Crystal record: Ga3AlP2Bi2 (P3m1)

Ga3AlP2Bi2 was built from Ga3AlP2As2 (P3m1; itself made from GaAs by substitution) by replacing As by Bi.

How was it computed?
Structure relaxed by r2SCAN in our DFT code. Relaxed separately: PBEsol (our DFT code) and the machine-learned potential PET-MAD-S 1.6.

Computing times, on virtual CPUs of a shared AMD EPYC server
Method | k-points | One run
r2SCAN (our DFT code) | 11×11×3 | 84 s on 1 CPU
r2SCAN (VASP) | 11×11×3 | not given
PBEsol (our DFT code) | 11×11×3 | 50 s on 1 CPU
r2SCAN+rVV10 (VASP) | 11×11×3 | not given
OFR2 (VASP) | 11×11×3 | not given
N12-SX (VASP) | 6×6×2 | not given
HSE06 (our DFT code) | 10×10×3 | 1.7 min on 8 CPUs
PET-MAD-S 1.6 | n/a | under 1 s on 1 CPU
One run is the wall time to compute the 8-atom cell from scratch, at fixed geometry with those k-points, plus any analysis of its bands, orbitals and charges, which differs between methods.

The formation energy's elemental references include orthorhombic P. The density of states is a broadened average over interpolated bands, and can be 20% or more from the value at the Fermi level itself.

Where are the atoms?
The crystal is trigonal (P3m1). Its primitive cell in extended XYZ format, in Å:
8
Lattice="3.5919 0 -2.0738 -3.5919 0 -2.0738 0 13.8014 0" pbc="T T T"
Al 0 3.25 0
P 1.197 2.595 -2.074
P 1.197 9.488 -2.074
Ga 1.197 7.119 -2.074
Ga 1.197 0.215 -2.074
Ga 0 10.156 0
Bi 0 6.001 0
Bi 0 12.904 0

What is known of its stability?
At 0 K, PBEsol finds no imaginary vibration at the zone centre.

What does the calculation predict?
Formation energy (eV/atom): r2SCAN gives −0.166, PBEsol gives −0.074, PET-MAD-S 1.6 gives −0.166
Volume per atom (Å³): r2SCAN gives 25.70, PBEsol gives 25.47, PET-MAD-S 1.6 gives 25.85
Bulk modulus (GPa): PBEsol gives 56, PET-MAD-S 1.6 gives 55
Density of states at E_F (states/eV per atom): r2SCAN gives 0.08, PBEsol gives 0.15
Shear modulus (GPa): PBEsol gives 25, PET-MAD-S 1.6 gives 31
Debye temperature from elasticity (K): PBEsol gives 234, PET-MAD-S 1.6 gives 259
Highest phonon at Γ (cm⁻¹): PBEsol gives 362, PET-MAD-S 1.6 gives 359

It has no band gap in r2SCAN. It has none in HSE06 either.